Relaxed structures: Mg4ZnO5

Biaxial strain was applied to Mg4ZnO5 in the (001) plane. Positive strain is tensile. The atoms and the rest of the lattice relaxed, so that the only stress is the imposed one.

Mg4ZnO5 (I4/m), -2% biaxial strain in the (001) plane, relaxed in PBEsol (VASP):
{"group": "I4/m", "cell": {"a": 6.545, "c": 4.286}, "sites": [["Mg", "8h", 0.102, 0.7004, 0.5], ["O", "2b", 0, 0, 0.5], ["O", "8h", 0.102, 0.6959, 0], ["Zn", "2a", 0, 0, 0]]}

Mg4ZnO5 (I4/m), -1% biaxial strain in the (001) plane, relaxed in PBEsol (VASP):
{"group": "I4/m", "cell": {"a": 6.612, "c": 4.252}, "sites": [["Mg", "8h", 0.102, 0.7003, 0.5], ["O", "2b", 0, 0, 0.5], ["O", "8h", 0.1022, 0.6959, 0], ["Zn", "2a", 0, 0, 0]]}

Mg4ZnO5 (I4/m), +1% biaxial strain in the (001) plane, relaxed in PBEsol (VASP):
{"group": "I4/m", "cell": {"a": 6.745, "c": 4.191}, "sites": [["Mg", "8h", 0.1021, 0.7001, 0.5], ["O", "2b", 0, 0, 0.5], ["O", "8h", 0.1027, 0.6957, 0], ["Zn", "2a", 0, 0, 0]]}

Mg4ZnO5 (I4/m), +2% biaxial strain in the (001) plane, relaxed in PBEsol (VASP):
{"group": "I4/m", "cell": {"a": 6.812, "c": 4.163}, "sites": [["Mg", "8h", 0.1021, 0.7, 0.5], ["O", "2b", 0, 0, 0.5], ["O", "8h", 0.1029, 0.6956, 0], ["Zn", "2a", 0, 0, 0]]}

Mg4ZnO5 (I4/m), +2% biaxial strain in the (001) plane, other dimensions held, relaxed in PBEsol (VASP):
{"group": "I4/m", "cell": {"a": 6.812, "c": 4.221}, "sites": [["Mg", "8h", 0.1021, 0.7002, 0.5], ["O", "2b", 0, 0, 0.5], ["O", "8h", 0.1027, 0.6959, 0], ["Zn", "2a", 0, 0, 0]]}
